LuInGa2O6 (R3)

This crystal was built from ScInGa2O6 (R3; itself made from In2O3 by substitution) by replacing Sc by Lu.

We optimised the atoms and lattice with plane-wave PBE in VASP, keeping the symmetry. We then ran the hybrid HSE03 (VASP) and r2SCAN (GPAW) on the result. For comparison we relaxed it with the machine-learned potential MACE-MPA-0.

Computing times, on virtual CPUs of a shared server
Method | k-points | One run
PBE (VASP) | 6×6×6 | not given
r2SCAN (GPAW) | 6×6×6 | 9.4 min on 4 CPUs
HSE03 (VASP) | 3×3×3 | not given
MACE-MPA-0 | n/a | under 1 s on 1 CPU
One run is the wall time to compute the 10-atom cell from scratch, at fixed geometry with those k-points, plus any analysis of its bands, orbitals and charges, which differs between methods.

PBE (VASP): With the Lu_3 pseudopotential, Lu's bonds to O and F come out up to about 1% shorter than in all-electron runs with the same functional, and volumes up to 4% smaller. In PBE, the valence edge lies off the points of symmetry and was only roughly located, which at times puts the hole mass 10% or more off.

Trigonal, R3 (No. 146, hexagonal axes), with a = 5.352 Å, c = 14.226 Å
O 9b (0.3231, 0.3240, 0.2496), 9b (0.3880, 0.0537, 0.0825)
Lu 3a (0, 0, 0.1430)
Ga 3a (0, 0, 0.6470), 3a (0, 0, 0.8559)
In 3a (0, 0, 0.3579)

Lu has 6 O at 2.13 to 2.30 Å; In has 6 O at 2.11 to 2.32 Å; Ga has 6 O at 2.01 to 2.13 Å.

At 0 K, MACE-MPA-0 finds no imaginary vibration in a supercell of 80 atoms.

Property | Method and value
Band gap (eV) | PBE gives 2.22, HSE03 gives 3.57, r2SCAN gives 2.68
Formation energy (eV/atom) | PBE gives −2.157, MACE-MPA-0 gives −2.325
Volume per atom (Å³) | PBE gives 11.76, MACE-MPA-0 gives 11.66
Bulk modulus (GPa) | MACE-MPA-0 gives 176
Harmonic-mean electron mass (m_e) | PBE gives 0.252
Harmonic-mean hole mass (m_e) | PBE gives 1.97

In PBE the gap is indirect; the valence edge is mainly O p.